Relaxed structures: FeB2

Hydrostatic pressure was applied to FeB2. The atoms and the lattice relaxed at each pressure.

FeB2 (Pnma), relaxed in r2SCAN:
{"group": "Pnma", "cell": {"a": 4.788, "b": 4.776, "c": 3.714}, "sites": [["B", "8d", 0.1614, 0.5688, 0.3929], ["Fe", "4c", 0.0194, 0.75, 0.8752]]}

FeB2 (Pnma), relaxed in PBEsol:
{"group": "Pnma", "cell": {"a": 4.774, "b": 4.772, "c": 3.701}, "sites": [["B", "8d", 0.1628, 0.5684, 0.3922], ["Fe", "4c", 0.0205, 0.75, 0.8758]]}

FeB2 (Pnma), at 5 GPa, relaxed in r2SCAN:
{"group": "Pnma", "cell": {"a": 4.764, "b": 4.756, "c": 3.693}, "sites": [["B", "8d", 0.1619, 0.5686, 0.3926], ["Fe", "4c", 0.02, 0.75, 0.8755]]}

FeB2 (Pnma), at 5 GPa, relaxed in PBEsol:
{"group": "Pnma", "cell": {"a": 4.75, "b": 4.753, "c": 3.681}, "sites": [["B", "8d", 0.1631, 0.5683, 0.3919], ["Fe", "4c", 0.021, 0.75, 0.876]]}

FeB2 (Pnma), at 10 GPa, relaxed in r2SCAN:
{"group": "Pnma", "cell": {"a": 4.741, "b": 4.738, "c": 3.673}, "sites": [["B", "8d", 0.1623, 0.5685, 0.3923], ["Fe", "4c", 0.0205, 0.75, 0.8758]]}

FeB2 (Pnma), at 10 GPa, relaxed in PBEsol:
{"group": "Pnma", "cell": {"a": 4.727, "b": 4.735, "c": 3.661}, "sites": [["B", "8d", 0.1634, 0.5682, 0.3916], ["Fe", "4c", 0.0215, 0.75, 0.8763]]}

FeB2 (Pnma), at 15 GPa, relaxed in r2SCAN:
{"group": "Pnma", "cell": {"a": 4.72, "b": 4.721, "c": 3.655}, "sites": [["B", "8d", 0.1626, 0.5683, 0.3921], ["Fe", "4c", 0.021, 0.75, 0.8761]]}

FeB2 (Pnma), at 15 GPa, relaxed in PBEsol:
{"group": "Pnma", "cell": {"a": 4.706, "b": 4.718, "c": 3.643}, "sites": [["B", "8d", 0.1637, 0.5681, 0.3913], ["Fe", "4c", 0.0219, 0.75, 0.8765]]}

FeB2 (Pnma), at 20 GPa, relaxed in r2SCAN:
{"group": "Pnma", "cell": {"a": 4.699, "b": 4.704, "c": 3.637}, "sites": [["B", "8d", 0.1629, 0.5682, 0.3918], ["Fe", "4c", 0.0214, 0.75, 0.8763]]}

FeB2 (Pnma), at 20 GPa, relaxed in PBEsol:
{"group": "Pnma", "cell": {"a": 4.686, "b": 4.702, "c": 3.626}, "sites": [["B", "8d", 0.1639, 0.568, 0.3911], ["Fe", "4c", 0.0222, 0.75, 0.8767]]}
